Relaxed structures from a DFT study of interstitial Ru in As2Se3 (P21/c)

They can include metastable forms and reference structures, such as a clean host or a free molecule. Learned potentials proposed many of the starting structures, and made any amorphous part.

A periodic cell (As24RuSe36), relaxed in DD-RSH-CAM:
61
Lattice="0 9.9959 0 0.1042 0 12.0943 12.9675 0 0.0064" pbc="T T T"
As 12.559 6.899 0.109
As 3.853 6.736 0.172
Ru 7.423 4.484 0.616
Se 8.462 8.406 1.163
Se 4.623 8.738 1.184
Se 0.208 8.914 1.192
Se 1.855 2.134 1.503
Se 6.171 2.211 1.471
Se 10.54 2.074 1.572
Se 11.06 5.999 1.791
Se 2.271 5.997 1.851
Se 6.148 5.563 2.26
As 10.236 8.041 2.73
As 1.776 8.119 2.835
As 6.094 7.883 2.892
As 0.506 3.158 3.248
As 4.755 3.073 3.313
As 9.087 3.072 3.268
Se 4.239 0.905 4.238
Se 12.846 1.045 4.204
Se 8.56 0.947 4.268
Se 9.066 7.022 4.581
Se 0.391 7.141 4.563
Se 4.502 7.156 4.647
Se 6.394 3.744 4.933
Se 2.086 3.843 4.921
Se 10.636 3.873 4.928
As 2.699 1.753 5.902
As 11.342 1.827 5.929
As 7.024 1.701 5.991
As 10.453 8.266 6.142
As 1.812 8.289 6.182
As 5.98 8.277 6.178
Se 6.673 6.215 7.131
Se 11.188 6.258 7.201
Se 2.386 6.247 7.261
Se 4.078 2.895 7.553
Se 8.38 2.956 7.604
Se 12.728 3.002 7.565
Se 8.891 9.062 7.802
Se 0.298 9.158 7.87
Se 4.548 9.081 7.962
As 8.307 6.931 8.741
As 3.988 6.962 8.914
As 12.697 7.075 8.893
As 2.644 1.925 9.255
As 11.349 1.983 9.277
As 7.057 1.984 9.386
Se 2.13 4.061 10.228
Se 10.712 4.085 10.275
Se 6.49 4.126 10.569
Se 6.978 7.717 10.551
Se 2.619 7.963 10.649
Se 11.317 8.104 10.575
Se 4.19 1.149 10.941
Se 8.591 1.083 10.944
Se 12.901 1.246 10.964
As 0.594 3.31 11.949
As 8.622 6.423 11.866
As 9.304 3.111 11.977
As 4.702 3.222 11.978

A periodic cell (As24RuSe36, charge -1, net moment 1 μB), relaxed in DD-RSH-CAM:
61
Lattice="0 9.9959 0 0.1042 0 12.0943 12.9675 0 0.0064" pbc="T T T"
As 3.826 6.358 0.215
As 8.254 6.75 0.152
Ru 1.609 7.448 0.563
Se 4.468 8.51 1.107
Se 8.873 8.806 1.165
Se 0.082 9.183 1.3
Se 6.221 1.962 1.501
Se 1.939 2.064 1.512
Se 10.545 2.09 1.494
Se 11.08 5.973 1.803
Se 2.438 5.635 1.949
Se 6.826 5.899 1.912
As 6.062 7.98 2.833
As 10.457 8.064 2.819
As 1.582 8.358 2.873
As 4.847 3 3.211
As 0.564 3.088 3.223
As 9.143 3.079 3.21
Se 4.245 0.914 4.222
Se 8.59 0.965 4.201
Se 12.849 1.019 4.255
Se 0.266 7.043 4.463
Se 8.975 7.069 4.502
Se 4.657 7.019 4.565
Se 2.121 3.796 4.913
Se 6.385 3.793 4.885
Se 10.679 3.895 4.869
As 2.736 1.736 5.933
As 7.06 1.75 5.903
As 11.344 1.867 5.934
As 1.626 8.231 6.079
As 5.986 8.193 6.232
As 10.344 8.219 6.167
Se 11.007 6.215 7.232
Se 2.298 6.256 7.218
Se 6.588 6.176 7.317
Se 8.41 2.934 7.546
Se 4.115 2.907 7.561
Se 12.748 3.021 7.555
Se 13.02 9.151 7.689
Se 8.804 9.032 7.874
Se 4.43 9.121 7.856
As 12.621 7.093 8.845
As 8.255 6.931 8.886
As 3.624 7.177 9.034
As 2.729 1.882 9.276
As 7.053 1.888 9.263
As 11.382 1.961 9.253
Se 10.731 4.038 10.246
Se 2.192 4.009 10.264
Se 6.441 3.974 10.264
Se 2.013 8.384 10.361
Se 11.28 7.971 10.644
Se 6.893 7.872 10.651
Se 4.268 1.075 10.944
Se 8.626 1.15 10.929
Se 12.919 1.209 10.932
As 4.935 3.124 11.963
As 0.672 3.243 11.978
As 9.233 3.213 11.951
As 12.643 6.445 12.01

A periodic cell (As24RuSe36, charge -2), relaxed in DD-RSH-CAM:
61
Lattice="0 9.9959 0 0.1042 0 12.0943 12.9675 0 0.0064" pbc="T T T"
As 3.721 6.27 0.188
As 8.297 6.76 0.173
Ru 1.628 7.536 0.602
Se 4.399 8.442 1.043
Se 8.948 8.815 1.162
Se 12.82 9.211 1.342
Se 1.982 2.007 1.513
Se 6.224 1.955 1.502
Se 10.547 2.102 1.5
Se 11.142 5.951 1.796
Se 6.847 5.903 1.914
Se 2.416 5.654 2.01
As 6.016 7.973 2.789
As 10.616 8.073 2.755
As 1.456 8.427 2.84
As 4.844 3.002 3.208
As 0.615 3.09 3.197
As 9.146 3.103 3.212
Se 4.255 0.912 4.224
Se 8.598 0.982 4.2
Se 12.861 1.041 4.278
Se 0.251 7.025 4.452
Se 8.899 7.077 4.514
Se 4.642 7.029 4.556
Se 2.162 3.798 4.902
Se 6.38 3.795 4.889
Se 10.674 3.929 4.867
As 2.739 1.729 5.934
As 7.062 1.749 5.902
As 11.362 1.904 5.933
As 1.606 8.239 6.053
As 10.275 8.197 6.12
As 6.011 8.177 6.219
Se 10.965 6.221 7.239
Se 2.339 6.295 7.22
Se 6.528 6.175 7.368
Se 8.409 2.936 7.546
Se 4.111 2.905 7.569
Se 12.767 3.043 7.56
Se 13.009 9.15 7.673
Se 4.448 9.148 7.834
Se 8.783 9.023 7.885
As 12.622 7.077 8.815
As 8.239 6.931 8.899
As 3.628 7.24 9.062
As 11.405 1.96 9.248
As 2.729 1.857 9.282
As 7.055 1.887 9.265
Se 10.746 4.036 10.243
Se 2.189 3.991 10.269
Se 6.434 3.969 10.272
Se 2.003 8.446 10.366
Se 6.907 7.866 10.688
Se 11.335 7.874 10.671
Se 4.276 1.057 10.945
Se 8.63 1.15 10.93
Se 12.913 1.188 10.93
As 9.246 3.22 11.943
As 4.923 3.115 11.97
As 0.695 3.216 12.003
As 12.798 6.374 12.027

A periodic cell (As24RuSe36, charge +4, net moment 2 μB), relaxed in DD-RSH-CAM:
61
Lattice="0 9.9959 0 0.1042 0 12.0943 12.9675 0 0.0064" pbc="T T T"
Ru 2.169 0.008 0.014
As 3.705 6.655 0.121
As 7.996 6.813 0.195
As 12.514 6.887 0.158
Se 4.17 8.829 1.036
Se 8.617 8.846 1.246
Se 2.11 2.048 1.417
Se 0.31 8.896 1.359
Se 6.218 2.005 1.461
Se 10.613 1.989 1.474
Se 6.284 6.086 1.802
Se 2.289 5.812 1.893
Se 11.022 6.109 1.871
As 5.886 8.118 2.92
As 10.213 8.144 2.889
As 1.848 7.879 3.017
As 4.865 3.014 3.219
As 9.312 3.056 3.198
As 0.352 2.926 3.326
Se 4.268 0.925 4.228
Se 8.697 1.001 4.241
Se 12.941 0.76 4.267
Se 8.893 7.047 4.587
Se 4.586 7.079 4.623
Se 0.33 7.023 4.656
Se 11.085 3.742 4.761
Se 6.451 3.825 4.836
Se 1.979 3.771 4.858
As 2.713 1.741 5.888
As 11.431 1.658 5.934
As 7.123 1.81 5.901
As 10.28 8.205 6.23
As 1.721 8.274 6.234
As 5.973 8.359 6.198
Se 2.456 6.244 7.264
Se 10.95 6.19 7.294
Se 6.322 6.274 7.369
Se 12.822 2.935 7.507
Se 4.106 2.993 7.464
Se 8.509 2.97 7.543
Se 8.704 9.014 7.889
Se 0.167 9.089 7.895
Se 4.462 9.255 7.864
As 4.083 7.088 8.797
As 8.094 6.958 8.933
As 12.537 6.999 8.911
As 2.59 2.136 9.104
As 7.191 1.873 9.243
As 11.526 1.893 9.215
Se 2.149 4.199 10.233
Se 6.383 3.912 10.256
Se 11.12 3.928 10.327
Se 2.329 7.966 10.703
Se 6.79 8.025 10.655
Se 11.186 8.01 10.67
Se 4.126 1.119 10.762
Se 8.788 1.168 10.884
Se 0.264 1.189 11.091
As 9.408 3.202 11.933
As 4.894 3.125 11.969
As 0.73 3.363 12.005

A periodic cell (As24RuSe36, net moment 2 μB), relaxed in DD-RSH-CAM:
61
Lattice="0 9.9959 0 0.1042 0 12.0943 12.9675 0 0.0064" pbc="T T T"
As 3.839 6.751 0.212
As 12.519 6.811 0.159
Ru 7.438 4.576 0.567
Se 8.541 8.577 1.221
Se 4.546 8.783 1.213
Se 0.132 8.866 1.195
Se 6.232 2.361 1.407
Se 10.594 1.98 1.55
Se 1.926 2.098 1.484
Se 11.024 5.94 1.846
Se 2.26 6.002 1.892
Se 6.116 5.642 2.291
As 10.267 7.996 2.803
As 6.004 7.937 2.943
As 1.713 8.123 2.853
As 9.172 3.009 3.242
As 0.537 3.096 3.216
As 4.811 3.159 3.295
Se 4.325 0.954 4.185
Se 12.922 0.981 4.198
Se 8.605 0.903 4.266
Se 9.013 6.982 4.597
Se 0.352 7.122 4.594
Se 4.465 7.18 4.686
Se 2.097 3.825 4.894
Se 6.49 3.773 4.893
Se 10.718 3.808 4.91
As 2.77 1.751 5.865
As 11.413 1.77 5.922
As 7.052 1.714 5.956
As 10.418 8.22 6.154
As 1.731 8.29 6.231
As 5.946 8.301 6.221
Se 6.638 6.225 7.161
Se 11.087 6.2 7.23
Se 2.345 6.236 7.274
Se 4.126 2.918 7.529
Se 12.8 2.958 7.542
Se 8.425 2.947 7.569
Se 8.88 9.063 7.818
Se 0.186 9.1 7.92
Se 4.514 9.079 8.007
As 8.256 6.954 8.765
As 3.926 6.953 8.944
As 12.61 6.993 8.92
As 2.697 1.916 9.22
As 7.084 1.946 9.32
As 11.408 1.956 9.26
Se 2.115 4.037 10.195
Se 10.833 4.061 10.258
Se 6.483 4.092 10.373
Se 6.905 7.918 10.518
Se 11.2 7.962 10.634
Se 2.562 7.948 10.678
Se 8.65 1.141 10.925
Se 4.233 1.179 10.925
Se 12.967 1.191 10.931
As 0.623 3.25 11.945
As 4.753 3.301 11.885
As 9.384 3.161 11.983
As 8.339 6.653 11.97

A periodic cell (As24RuSe36, charge +1, net moment 1 μB), relaxed in HSE06:
61
Lattice="0 9.9959 0 0.1042 0 12.0943 12.9675 0 0.0064" pbc="T T T"
Ru 6.485 9.991 0.007
As 3.879 6.839 0.137
As 8.132 6.657 0.18
As 12.395 6.769 0.201
Se 8.648 8.806 1.1
Se 0.083 8.819 1.2
Se 4.628 8.9 1.259
Se 6.352 2.084 1.361
Se 1.911 2.034 1.46
Se 10.516 2.001 1.466
Se 6.628 5.891 1.903
Se 10.819 5.988 1.874
Se 2.414 6.068 1.878
As 1.658 8.127 2.872
As 10.268 8.092 2.887
As 6.13 7.984 2.965
As 4.787 2.889 3.183
As 9.167 3.033 3.2
As 0.566 3.055 3.196
Se 4.262 0.805 4.21
Se 8.578 0.932 4.194
Se 12.923 0.968 4.206
Se 4.662 7.035 4.628
Se 0.322 7.052 4.571
Se 8.927 7.063 4.608
Se 6.327 3.744 4.821
Se 2.203 3.773 4.824
Se 10.737 3.805 4.851
As 2.757 1.72 5.9
As 7.036 1.73 5.88
As 11.383 1.77 5.897
As 1.692 8.217 6.214
As 6.039 8.259 6.23
As 10.319 8.269 6.21
Se 2.338 6.18 7.256
Se 6.748 6.242 7.286
Se 10.871 6.213 7.283
Se 4.149 2.925 7.502
Se 12.753 2.937 7.539
Se 8.413 2.954 7.48
Se 0.152 9.024 7.904
Se 4.498 9.059 7.915
Se 8.813 9.186 7.898
As 12.508 6.934 8.91
As 3.907 6.957 8.906
As 8.287 7.1 8.923
As 6.946 2.004 9.143
As 2.808 1.897 9.223
As 11.417 1.862 9.238
Se 10.662 3.925 10.228
Se 2.256 4.002 10.234
Se 6.448 4.096 10.207
Se 2.559 7.988 10.642
Se 11.164 7.954 10.646
Se 6.723 7.903 10.745
Se 8.446 1.089 10.85
Se 12.993 1.167 10.908
Se 4.428 1.183 11.008
As 0.68 3.219 11.905
As 4.941 3.333 11.929
As 9.199 3.149 11.969

A periodic cell (As24RuSe36, charge +1, net moment 1 μB), relaxed in r2SCAN+rVV10:
61
Lattice="0 9.9959 0 0.1042 0 12.0943 12.9675 0 0.0064" pbc="T T T"
Ru 6.486 9.992 0.007
As 3.871 6.816 0.129
As 8.126 6.646 0.176
As 12.406 6.756 0.18
Se 8.632 8.825 1.081
Se 0.089 8.814 1.198
Se 4.63 8.904 1.27
Se 6.372 2.07 1.379
Se 1.931 2.014 1.459
Se 10.539 1.984 1.455
Se 6.635 5.846 1.91
Se 2.412 6.024 1.881
Se 10.821 5.966 1.865
As 1.662 8.101 2.882
As 10.272 8.075 2.901
As 6.138 7.958 2.977
As 4.765 2.897 3.19
As 0.549 3.04 3.186
As 9.17 3.028 3.192
Se 4.255 0.787 4.203
Se 8.574 0.908 4.182
Se 12.915 0.932 4.2
Se 0.296 7.022 4.576
Se 4.644 7.007 4.633
Se 8.919 7.031 4.612
Se 2.186 3.781 4.825
Se 6.322 3.761 4.828
Se 10.735 3.819 4.857
As 2.75 1.717 5.91
As 7.038 1.73 5.88
As 11.384 1.771 5.905
As 1.691 8.217 6.204
As 6.038 8.259 6.228
As 10.325 8.272 6.198
Se 2.34 6.169 7.251
Se 6.753 6.228 7.28
Se 10.888 6.208 7.283
Se 4.156 2.958 7.496
Se 8.431 2.982 7.475
Se 12.78 2.966 7.532
Se 0.16 9.056 7.908
Se 4.501 9.08 7.926
Se 8.82 9.203 7.904
As 12.526 6.948 8.922
As 3.904 6.961 8.917
As 8.31 7.092 8.917
As 6.938 2.032 9.131
As 2.804 1.914 9.207
As 11.413 1.887 9.226
Se 2.254 4.022 10.244
Se 10.664 3.963 10.228
Se 6.44 4.144 10.198
Se 11.144 7.975 10.649
Se 6.703 7.918 10.73
Se 2.536 8.004 10.653
Se 8.446 1.086 10.837
Se 12.987 1.175 10.91
Se 4.444 1.164 11.027
As 0.669 3.233 11.929
As 4.949 3.343 11.931
As 9.204 3.173 11.98

A periodic cell (As24RuSe36, charge -1, net moment 1 μB), relaxed in r2SCAN+rVV10:
61
Lattice="0 9.9959 0 0.1042 0 12.0943 12.9675 0 0.0064" pbc="T T T"
As 9.063 3.584 0.085
As 8.081 6.748 0.11
As 12.484 6.772 0.146
As 3.808 6.868 0.12
Se 0.13 8.85 1.168
Se 8.813 8.798 1.17
Se 4.488 8.921 1.158
Se 10.472 2.016 1.444
Se 1.878 2.108 1.439
Se 6.739 1.587 1.727
Se 2.312 5.994 1.839
Se 6.563 5.973 1.844
Se 11.005 5.922 1.877
As 1.702 8.096 2.849
As 6.031 8.113 2.844
As 10.348 8.021 2.859
As 5.082 2.807 3.035
As 9.097 2.88 3.239
As 0.491 3.053 3.2
Se 4.301 0.851 4.24
Se 12.904 0.936 4.218
Se 8.69 0.81 4.411
Se 8.957 6.948 4.55
Se 4.617 7.059 4.546
Se 0.316 7.036 4.559
Se 2.157 3.827 4.792
Se 6.436 3.734 4.856
Se 10.716 3.776 4.873
As 2.754 1.802 5.891
As 11.363 1.757 5.946
As 7.118 1.763 6.028
As 10.372 8.124 6.168
As 1.692 8.256 6.182
As 6.014 8.264 6.164
Se 11.053 6.085 7.235
Se 2.369 6.201 7.21
Se 6.637 6.186 7.184
Se 4.115 3 7.546
Se 12.775 2.93 7.589
Se 8.488 2.977 7.645
Se 8.877 9.021 7.844
Se 0.162 9.051 7.9
Se 4.504 9.111 7.887
As 8.201 6.925 8.876
As 12.58 6.919 8.909
As 3.905 7.005 8.899
As 7.145 1.643 9.224
As 11.256 1.949 9.289
As 2.684 2.03 9.275
Se 1.914 4.14 10.171
Se 6.294 4.41 10.171
Se 10.663 4.072 10.28
Se 11.152 7.928 10.614
Se 6.793 7.965 10.588
Se 2.503 8.067 10.597
Se 8.668 0.775 10.786
Se 12.844 1.171 10.944
Se 4.284 1.47 11.015
Ru 7.151 2.556 11.535
As 0.492 3.251 11.942
As 4.904 3.652 11.906
